Al4SnSb (P4/mmm)

This crystal was derived from Mg4SnSb (P4/mmm) by replacing Mg by Al.

How was it computed?
Our DFT code relaxed the cell in PBEsol, with our DFT code's soft PAW datasets, plane waves to 420 eV, Gaussian smearing of 0.1 eV. A copy was also relaxed with the hybrid HSE06 (our DFT code).

Computing times, on virtual CPUs of a shared AMD EPYC server
Method | k-points | One run
PBEsol (our DFT code) | 8×8×6 | 29 s on 1 CPU
revTPSS (VASP) | 8×8×6 | not given
HSE06 (our DFT code) | 7×7×5 | 44 s on 2 CPUs
HISS+SOC (our DFT code) | 7×7×5 | 89 s on 8 CPUs
One run is the wall time to compute the 6-atom cell from scratch, at fixed geometry with those k-points, plus any analysis of its bands, orbitals and charges, which differs between methods.

The cell's proportions changed by 54% as it relaxed. PBEsol: This metal's shear constants change too much with the k-mesh or smearing to give. The plasma energy is the unscreened one, from the bands' slopes on the Fermi surface, which was sampled on a fine grid of its own, and not on the k-mesh. It is not the plasmon's energy, which is shifted by transitions between bands. Among metals that have been measured, Drude fits to optical data mostly come within 10% of such values for simple and noble metals. They are up to about 40% lower for transition metals and their compounds, and lower still for strongly correlated ones. The mean over directions is a root mean square. The resistivity is only the part that phonons cause in a perfect, ordered crystal, by the Boltzmann equation with harmonic phonons and no thermal expansion. In tests, half of 74 compounds measured 1.1 to 2 times r2SCAN's value, or 1.2 to 2.1 times PBEsol's, in part from their defects. A quarter measured more, carbides often several times as much, and a few about a third less than was computed. The mean over directions is the inverse of the mean conductivity, and is near a polycrystal's value. HSE06 tends to make a metal's bands too wide and its moments too large, so a GGA is often nearer to measurement.

Where are the atoms?
The crystal is tetragonal, P4/mmm (No. 123), with a = 3.955 Å, c = 8.710 Å. Its sites are Al 4i (0, 1/2, 0.250); Sn 1a (0, 0, 0); Sb 1d (1/2, 1/2, 1/2).

What does the calculation predict?
Formation energy (eV/atom): PBEsol gives 0.202, HSE06 gives 0.229
Volume per atom (Å³): PBEsol gives 22.70, HSE06 gives 23.04
Resistivity from phonons at 300 K (mean over directions), in μΩ cm: PBEsol gives 18.7
Drude plasma energy (mean over directions), in eV: PBEsol gives 7.86

It has no band gap in PBEsol. It has none in HSE06 or HISS+SOC either. VdW-DF2 in the program VASP disagrees on the volume per atom, giving 25.99 Å³.

What is known of its stability?
At 0 K, PBEsol finds no imaginary vibration in a supercell of 108 atoms, though HSE06 finds it unstable, with imaginary vibration at the zone centre (down to 36i cm⁻¹). In PBEsol it is unstable against its elements.